Relaxed structures: LaGa6Al

A uniaxial stress strained LaGa6Al along [110]. Positive strain is tensile. Indices refer to the conventional cell of the ordered crystal (P4/mmm). The atoms and the rest of the lattice relaxed, so that the only stress is the imposed one.

LaGa6Al (P4/mmm), relaxed in PBEsol (GPAW):
{"group": "P4/mmm", "cell": {"a": 4.665, "c": 7.31}, "sites": [["Al", "1b", 0, 0, 0.5], ["Ga", "2h", 0.5, 0.5, 0.1663], ["Ga", "4i", 0, 0.5, 0.3211], ["La", "1a", 0, 0, 0]]}

LaGa6Al (P4/mmm), +1% uniaxial strain along [110], relaxed in r2SCAN (VASP):
{"group": "Cmmm", "cell": {"a": 6.519, "b": 6.667, "c": 7.324}, "sites": [["Al", "2d", 0, 0, 0.5], ["Ga", "4l", 0, 0.5, 0.1665], ["Ga", "8m", 0.25, 0.25, 0.3234], ["La", "2a", 0, 0, 0]]}

LaGa6Al (P4/mmm), +1% uniaxial strain along [110], relaxed in PBEsol (GPAW):
{"group": "Cmmm", "cell": {"a": 6.516, "b": 6.663, "c": 7.313}, "sites": [["Al", "2d", 0, 0, 0.5], ["Ga", "4l", 0, 0.5, 0.1663], ["Ga", "8m", 0.25, 0.25, 0.3212], ["La", "2a", 0, 0, 0]]}

LaGa6Al (P4/mmm), +2% uniaxial strain along [110], relaxed in r2SCAN (VASP):
{"group": "Cmmm", "cell": {"a": 6.471, "b": 6.733, "c": 7.322}, "sites": [["Al", "2d", 0, 0, 0.5], ["Ga", "4l", 0, 0.5, 0.1667], ["Ga", "8m", 0.25, 0.25, 0.3233], ["La", "2a", 0, 0, 0]]}

LaGa6Al (P4/mmm), +2% uniaxial strain along [110], relaxed in PBEsol (GPAW):
{"group": "Cmmm", "cell": {"a": 6.465, "b": 6.729, "c": 7.307}, "sites": [["Al", "2d", 0, 0, 0.5], ["Ga", "4l", 0, 0.5, 0.1666], ["Ga", "8m", 0.25, 0.25, 0.3212], ["La", "2a", 0, 0, 0]]}

LaGa6Al (P4/mmm), +3% uniaxial strain along [110], relaxed in r2SCAN (VASP):
{"group": "Cmmm", "cell": {"a": 6.432, "b": 6.799, "c": 7.317}, "sites": [["Al", "2d", 0, 0, 0.5], ["Ga", "4l", 0, 0.5, 0.167], ["Ga", "8m", 0.25, 0.25, 0.3232], ["La", "2a", 0, 0, 0]]}

LaGa6Al (P4/mmm), +3% uniaxial strain along [110], relaxed in PBEsol (GPAW):
{"group": "Cmmm", "cell": {"a": 6.422, "b": 6.795, "c": 7.305}, "sites": [["Al", "2d", 0, 0, 0.5], ["Ga", "4l", 0, 0.5, 0.1668], ["Ga", "8m", 0.25, 0.25, 0.321], ["La", "2a", 0, 0, 0]]}

LaGa6Al (P4/mmm), +3% uniaxial strain along [110], other dimensions held, relaxed in r2SCAN (VASP):
{"group": "Cmmm", "cell": {"a": 6.601, "b": 6.799, "c": 7.322}, "sites": [["Al", "2d", 0, 0, 0.5], ["Ga", "4l", 0, 0.5, 0.1676], ["Ga", "8m", 0.25, 0.25, 0.323], ["La", "2a", 0, 0, 0]]}

LaGa6Al (P4/mmm), +3% uniaxial strain along [110], other dimensions held, relaxed in PBEsol (GPAW):
{"group": "Cmmm", "cell": {"a": 6.597, "b": 6.795, "c": 7.31}, "sites": [["Al", "2d", 0, 0, 0.5], ["Ga", "4l", 0, 0.5, 0.1676], ["Ga", "8m", 0.25, 0.25, 0.3208], ["La", "2a", 0, 0, 0]]}
